Computed properties of Sc3AlInN5 (Cmcm)

This crystal was built from Sc3In2N5 (I4/mmm; itself made from ScN by substitution) by replacing 50% of the In by Al in an ordered pattern.

The geometry is from r2SCAN (VASP, 520 eV cutoff) under symmetry constraints. Single-point runs followed with mBJ (VASP). Values from PBE (VASP) follow a separate relaxation.

Computing times, on virtual CPUs of a shared server
Method | k-points | One run
r2SCAN (VASP) | 5×5×5 | 4.6 min on 6 CPUs
PBE (VASP) | 5×5×5 | 2.6 min on 4 CPUs
mBJ (VASP) | 5×5×5 | 31 min on 4 CPUs
One run is the wall time to compute the 20-atom cell from scratch, at fixed geometry with those k-points, plus any analysis of its bands, orbitals and charges, which differs between methods.

In r2SCAN, the conduction edge lies off the points of symmetry and was only roughly located, which at times puts the electron mass 10% or more off.

data_Sc3AlInN5
_symmetry_space_group_name_H-M 'Cmcm'
_symmetry_Int_Tables_number 63
_cell_length_a 4.475
_cell_length_b 22.28
_cell_length_c 4.477
_cell_angle_alpha 90
_cell_angle_beta 90
_cell_angle_gamma 90
loop_
_atom_site_label
_atom_site_fract_x
_atom_site_fract_y
_atom_site_fract_z
N1 0 0.0564 0.25
N2 0 0.4529 0.25
N3 0 0.15 0.75
N4 0 0.6509 0.25
N5 0 0.24 0.25
Sc1 0 0.052 0.75
Sc2 0 0.5515 0.25
Sc3 0 0.7499 0.25
Al1 0 0.1499 0.25
In1 0 0.349 0.25

Sc has 6 N at 2.18 to 2.42 Å; Al has 6 N at 2.01 to 2.24 Å; In has 6 N at 2.24 to 2.43 Å.

Property | r2SCAN | mBJ | PBE
Band gap (eV) | 0.86 | 1.30 | 0.51
Formation energy (eV/atom) | −1.504 | n/a | −1.221
Volume per atom (Å³) | 11.16 | n/a | 11.32
Harmonic-mean electron mass (m_e) | 0.322 | n/a | 0.286

In r2SCAN the gap is nearly direct in this ordered cell; the valence edge is mainly N p; the conduction edge is mainly Sc d.

At 0 K, the machine-learned potential PET-OMat-S finds it unstable, with imaginary vibration at the zone centre (down to 153i cm⁻¹). Its r2SCAN energy of mixing from Sc3In2N5 and Sc3Al2N5 in the I4/mmm structure is +11 meV/atom.